Relaxed structures: Sn2Ge3Si3

In Sn2Ge3Si3, a fraction x of the Sn atoms was replaced by Pb. Every composition used one cell of 8 atoms with 2 of these sites, and the atoms and the lattice relaxed.

Sn2Ge3Si3 (Amm2), relaxed in LDA (VASP):
{"group": "Amm2", "cell": {"a": 4.073, "b": 8.118, "c": 11.558}, "sites": [["Ge", "2a", 0, 0, 0.6342], ["Ge", "2b", 0.5, 0, 0.2497], ["Ge", "2b", 0.5, 0, 0.7525], ["Si", "2a", 0, 0, 0.1345], ["Si", "4e", 0.5, 0.2497, 0.3659], ["Sn", "4d", 0, 0.2475, 0.9987]]}

Sn2Ge3Si3 (Amm2), relaxed in SCAN (VASP):
{"group": "Amm2", "cell": {"a": 4.11, "b": 8.192, "c": 11.673}, "sites": [["Ge", "2a", 0, 0, 0.6341], ["Ge", "2b", 0.5, 0, 0.2499], ["Ge", "2b", 0.5, 0, 0.7526], ["Si", "2a", 0, 0, 0.1347], ["Si", "4e", 0.5, 0.25, 0.3656], ["Sn", "4d", 0, 0.2475, 0.9987]]}

Sn2Ge3Si3 (Amm2), relaxed in HSE06 (our DFT code):
{"group": "Amm2", "cell": {"a": 4.107, "b": 8.197, "c": 11.669}, "sites": [["Ge", "2a", 0, 0, 0.6338], ["Ge", "2b", 0.5, 0, 0.2498], ["Ge", "2b", 0.5, 0, 0.7526], ["Si", "2a", 0, 0, 0.1341], ["Si", "4e", 0.5, 0.2499, 0.3661], ["Sn", "4d", 0, 0.2473, 0.9987]]}

Sn2Ge3Si3 (Amm2), relaxed in HISS (our DFT code):
{"group": "Amm2", "cell": {"a": 4.083, "b": 8.148, "c": 11.6}, "sites": [["Ge", "2a", 0, 0, 0.6338], ["Ge", "2b", 0.5, 0, 0.2498], ["Ge", "2b", 0.5, 0, 0.7524], ["Si", "2a", 0, 0, 0.1341], ["Si", "4e", 0.5, 0.2499, 0.3661], ["Sn", "4d", 0, 0.2475, 0.9988]]}

SnPbGe3Si3 (Pm), relaxed in r2SCAN (our DFT code):
{"group": "Pm", "cell": {"a": 7.19, "b": 4.135, "c": 7.193, "beta": 110.08}, "sites": [["Ge", "1a", 0.6391, 0, 0.3675], ["Ge", "1b", 0.2498, 0.5, 0.7502], ["Ge", "1b", 0.7527, 0.5, 0.2476], ["Pb", "1a", 0.2456, 0, 0.2486], ["Si", "1a", 0.1328, 0, 0.8606], ["Si", "1b", 0.1125, 0.5, 0.388], ["Si", "1b", 0.6164, 0.5, 0.8838], ["Sn", "1a", 0.7512, 0, 0.7538]]}

SnPbGe3Si3 (Pm), relaxed in LDA (VASP):
{"group": "Pm", "cell": {"a": 7.118, "b": 4.101, "c": 7.123, "beta": 110.08}, "sites": [["Ge", "1a", 0.6395, 0, 0.3674], ["Ge", "1b", 0.2497, 0.5, 0.7505], ["Ge", "1b", 0.7524, 0.5, 0.2475], ["Pb", "1a", 0.2456, 0, 0.2486], ["Si", "1a", 0.1329, 0, 0.8602], ["Si", "1b", 0.1127, 0.5, 0.3881], ["Si", "1b", 0.6162, 0.5, 0.8837], ["Sn", "1a", 0.751, 0, 0.7539]]}

SnPbGe3Si3 (Pm), relaxed in SCAN (VASP):
{"group": "Pm", "cell": {"a": 7.19, "b": 4.138, "c": 7.197, "beta": 110.11}, "sites": [["Ge", "1a", 0.6404, 0, 0.3683], ["Ge", "1b", 0.2487, 0.5, 0.7495], ["Ge", "1b", 0.7534, 0.5, 0.248], ["Pb", "1a", 0.2478, 0, 0.2483], ["Si", "1a", 0.1315, 0, 0.859], ["Si", "1b", 0.1128, 0.5, 0.3878], ["Si", "1b", 0.6152, 0.5, 0.8846], ["Sn", "1a", 0.7501, 0, 0.7544]]}

SnPbGe3Si3 (Pm), relaxed in HSE06 (our DFT code):
{"group": "Pm", "cell": {"a": 7.183, "b": 4.132, "c": 7.186, "beta": 110.0}, "sites": [["Ge", "1a", 0.6386, 0, 0.3677], ["Ge", "1b", 0.2498, 0.5, 0.7502], ["Ge", "1b", 0.7527, 0.5, 0.2474], ["Pb", "1a", 0.2457, 0, 0.2486], ["Si", "1a", 0.1326, 0, 0.8613], ["Si", "1b", 0.1129, 0.5, 0.3874], ["Si", "1b", 0.6165, 0.5, 0.8835], ["Sn", "1a", 0.7513, 0, 0.7539]]}

SnPbGe3Si3 (Pm), relaxed in HISS (our DFT code):
{"group": "Pm", "cell": {"a": 7.136, "b": 4.105, "c": 7.138, "beta": 110.0}, "sites": [["Ge", "1a", 0.6383, 0, 0.3677], ["Ge", "1b", 0.2498, 0.5, 0.7503], ["Ge", "1b", 0.7525, 0.5, 0.2476], ["Pb", "1a", 0.2458, 0, 0.2485], ["Si", "1a", 0.1326, 0, 0.8614], ["Si", "1b", 0.1133, 0.5, 0.3872], ["Si", "1b", 0.6164, 0.5, 0.8836], ["Sn", "1a", 0.7512, 0, 0.7537]]}

Pb2Ge3Si3 (Amm2), relaxed in PBEsol (our DFT code):
{"group": "Amm2", "cell": {"a": 4.155, "b": 8.264, "c": 11.902}, "sites": [["Ge", "2a", 0, 0, 0.6379], ["Ge", "2b", 0.5, 0, 0.2496], ["Ge", "2b", 0.5, 0, 0.7527], ["Pb", "4d", 0, 0.2471, 0.9984], ["Si", "2a", 0, 0, 0.1381], ["Si", "4e", 0.5, 0.2499, 0.3625]]}

Pb2Ge3Si3 (Amm2), relaxed in SCAN (VASP):
{"group": "Amm2", "cell": {"a": 4.168, "b": 8.284, "c": 11.94}, "sites": [["Ge", "2a", 0, 0, 0.638], ["Ge", "2b", 0.5, 0, 0.2495], ["Ge", "2b", 0.5, 0, 0.7527], ["Pb", "4d", 0, 0.2482, 0.9987], ["Si", "2a", 0, 0, 0.1384], ["Si", "4e", 0.5, 0.2497, 0.362]]}

Pb2Ge3Si3 (Amm2), relaxed in mBEEF (VASP):
{"group": "Amm2", "cell": {"a": 4.15, "b": 8.278, "c": 11.931}, "sites": [["Ge", "2a", 0, 0, 0.6347], ["Ge", "2b", 0.5, 0, 0.2523], ["Ge", "2b", 0.5, 0, 0.7526], ["Pb", "4d", 0, 0.2461, 0.9982], ["Si", "2a", 0, 0, 0.1385], ["Si", "4e", 0.5, 0.2488, 0.8627]]}

Pb2Ge3Si3 (Amm2), relaxed in HSE06 (our DFT code):
{"group": "Amm2", "cell": {"a": 4.158, "b": 8.287, "c": 11.885}, "sites": [["Ge", "2a", 0, 0, 0.6371], ["Ge", "2b", 0.5, 0, 0.2498], ["Ge", "2b", 0.5, 0, 0.7527], ["Pb", "4d", 0, 0.2472, 0.9985], ["Si", "2a", 0, 0, 0.1372], ["Si", "4e", 0.5, 0.2499, 0.3631]]}

Pb2Ge3Si3 (Amm2), relaxed in HISS (our DFT code):
{"group": "Amm2", "cell": {"a": 4.128, "b": 8.234, "c": 11.789}, "sites": [["Ge", "2a", 0, 0, 0.6369], ["Ge", "2b", 0.5, 0, 0.2498], ["Ge", "2b", 0.5, 0, 0.7526], ["Pb", "4d", 0, 0.2474, 0.9986], ["Si", "2a", 0, 0, 0.1369], ["Si", "4e", 0.5, 0.2498, 0.3633]]}
